Computed properties of Y3Co2Ag3 (P-62m)

This crystal was derived from Y3Rh2Ag3 (P-62m) by replacing Rh by Co.

Method
Structure relaxed by r2SCAN in the program VASP. Relaxed separately: PBEsol (VASP) and the machine-learned potential PET-OMat-S.

Computing times, on virtual CPUs of a shared Intel Xeon server
Method | k-points | One run
r2SCAN (VASP) | 6×6×10 | not given
PBEsol (VASP) | 6×6×10 | not given
PET-OMat-S | n/a | under 1 s on 1 CPU
PBEsol+DMFT (w2dynamics) | 10×6×6 | 7.8 min on 8 CPUs
One run is the wall time to compute the 8-atom cell from scratch, at fixed geometry with those k-points, plus any analysis of its bands, orbitals and charges, which differs between methods. DMFT's k-points and times are for primitive cells, which can have fewer atoms, and one run covers its bands and all the iterations of its loop.

The properties listed below are for a state with no moment on Co. The density of states is a broadened average over interpolated bands, and can be 20% or more from the value at the Fermi level itself.

Structure
The crystal is hexagonal (P-62m). Its primitive cell in JSON:
{"lattice_angstrom": [[7.0924, 0.0, 0.0], [-3.5462, 6.1422, 0.0], [0.0, 0.0, 3.664]], "species": ["Y", "Y", "Y", "Co", "Co", "Ag", "Ag", "Ag"], "fractional": [[0.4128, 0.0, 0.0], [0.5872, 0.5872, 0.0], [0.0, 0.4128, 0.0], [0.3333, 0.6667, 0.5], [0.6667, 0.3333, 0.5], [0.7667, 0.0, 0.5], [0.2333, 0.2333, 0.5], [0.0, 0.7667, 0.5]]}

Properties
Property | r2SCAN | PBEsol | PET-OMat-S
Formation energy (eV/atom) | −0.129 | −0.216 | −0.221
Volume per atom (Å³) | 19.95 | 19.23 | 20.36
Bulk modulus (GPa) | n/a | n/a | 75
Density of states at E_F (states/eV per atom) | 0.56 | 0.54 | n/a

It has no band gap in r2SCAN. Dynamical mean-field theory (PBEsol+DMFT in w2dynamics; U = 7.3 eV and J = 0.88 eV on Co d) describes the paramagnet at 600 K. Such results depend on U and J. The paramagnet is a Fermi liquid. It has a mass enhancement of 1.3 and no large unscreened d moment.

Stability
At 0 K, PET-OMat-S finds no imaginary vibration in a supercell of 16 atoms.